Relaxed structures: VIr3

In VIr3, every V atom was replaced by Sc or W. Each began in the structure of VIr3, and the atoms and the lattice relaxed within its symmetry.

VIr3 (Pm-3m), relaxed in TM (VASP):
{"group": "Pm-3m", "cell": {"a": 3.802}, "sites": [["Ir", "3c", 0, 0.5, 0.5], ["V", "1a", 0, 0, 0]]}

VIr3 (Pm-3m), relaxed in HSE06 (VASP):
{"group": "Pm-3m", "cell": {"a": 3.796}, "sites": [["Ir", "3c", 0, 0.5, 0.5], ["V", "1a", 0, 0, 0]]}

VIr3 (Pm-3m), relaxed in HSE12 (VASP):
{"group": "Pm-3m", "cell": {"a": 3.787}, "sites": [["Ir", "3c", 0, 0.5, 0.5], ["V", "1a", 0, 0, 0]]}

ScIr3 (Pm-3m), relaxed in LDA (GPAW):
{"group": "Pm-3m", "cell": {"a": 3.865}, "sites": [["Ir", "3c", 0, 0.5, 0.5], ["Sc", "1a", 0, 0, 0]]}

ScIr3 (Pm-3m), relaxed in TM (VASP):
{"group": "Pm-3m", "cell": {"a": 3.909}, "sites": [["Ir", "3c", 0, 0.5, 0.5], ["Sc", "1a", 0, 0, 0]]}

ScIr3 (Pm-3m), relaxed in r2SCAN+rVV10 (VASP):
{"group": "Pm-3m", "cell": {"a": 3.919}, "sites": [["Ir", "3c", 0, 0.5, 0.5], ["Sc", "1a", 0, 0, 0]]}

ScIr3 (Pm-3m), relaxed in HSE06 (VASP):
{"group": "Pm-3m", "cell": {"a": 3.914}, "sites": [["Ir", "3c", 0, 0.5, 0.5], ["Sc", "1a", 0, 0, 0]]}

ScIr3 (Pm-3m), relaxed in HSE12 (VASP):
{"group": "Pm-3m", "cell": {"a": 3.906}, "sites": [["Ir", "3c", 0, 0.5, 0.5], ["Sc", "1a", 0, 0, 0]]}

WIr3 (Pm-3m), relaxed in LDA (GPAW):
{"group": "Pm-3m", "cell": {"a": 3.829}, "sites": [["Ir", "3c", 0, 0.5, 0.5], ["W", "1a", 0, 0, 0]]}

WIr3 (Pm-3m), relaxed in TM (VASP):
{"group": "Pm-3m", "cell": {"a": 3.863}, "sites": [["Ir", "3c", 0, 0.5, 0.5], ["W", "1a", 0, 0, 0]]}

WIr3 (Pm-3m), relaxed in r2SCAN+rVV10 (VASP):
{"group": "Pm-3m", "cell": {"a": 3.865}, "sites": [["Ir", "3c", 0, 0.5, 0.5], ["W", "1a", 0, 0, 0]]}

WIr3 (Pm-3m), relaxed in HSE12 (VASP):
{"group": "Pm-3m", "cell": {"a": 3.85}, "sites": [["Ir", "3c", 0, 0.5, 0.5], ["W", "1a", 0, 0, 0]]}

ScIr3 (Pm-3m), held on the lattice of VIr3, relaxed in r2SCAN (VASP):
{"group": "Pm-3m", "cell": {"a": 3.816}, "sites": [["Ir", "3c", 0, 0.5, 0.5], ["Sc", "1a", 0, 0, 0]]}

ScIr3 (Pm-3m), held on the lattice of VIr3, relaxed in PBEsol (VASP):
{"group": "Pm-3m", "cell": {"a": 3.796}, "sites": [["Ir", "3c", 0, 0.5, 0.5], ["Sc", "1a", 0, 0, 0]]}

ScIr3 (Pm-3m), held on the lattice of VIr3, relaxed in LDA (GPAW):
{"group": "Pm-3m", "cell": {"a": 3.767}, "sites": [["Ir", "3c", 0, 0.5, 0.5], ["Sc", "1a", 0, 0, 0]]}

ScIr3 (Pm-3m), held on the lattice of VIr3, relaxed in TM (VASP):
{"group": "Pm-3m", "cell": {"a": 3.802}, "sites": [["Ir", "3c", 0, 0.5, 0.5], ["Sc", "1a", 0, 0, 0]]}

ScIr3 (Pm-3m), held on the lattice of VIr3, relaxed in r2SCAN+rVV10 (VASP):
{"group": "Pm-3m", "cell": {"a": 3.81}, "sites": [["Ir", "3c", 0, 0.5, 0.5], ["Sc", "1a", 0, 0, 0]]}

ScIr3 (Pm-3m), held on the lattice of VIr3, relaxed in HSE06 (VASP):
{"group": "Pm-3m", "cell": {"a": 3.796}, "sites": [["Ir", "3c", 0, 0.5, 0.5], ["Sc", "1a", 0, 0, 0]]}

ScIr3 (Pm-3m), held on the lattice of VIr3, relaxed in HSE12 (VASP):
{"group": "Pm-3m", "cell": {"a": 3.787}, "sites": [["Ir", "3c", 0, 0.5, 0.5], ["Sc", "1a", 0, 0, 0]]}
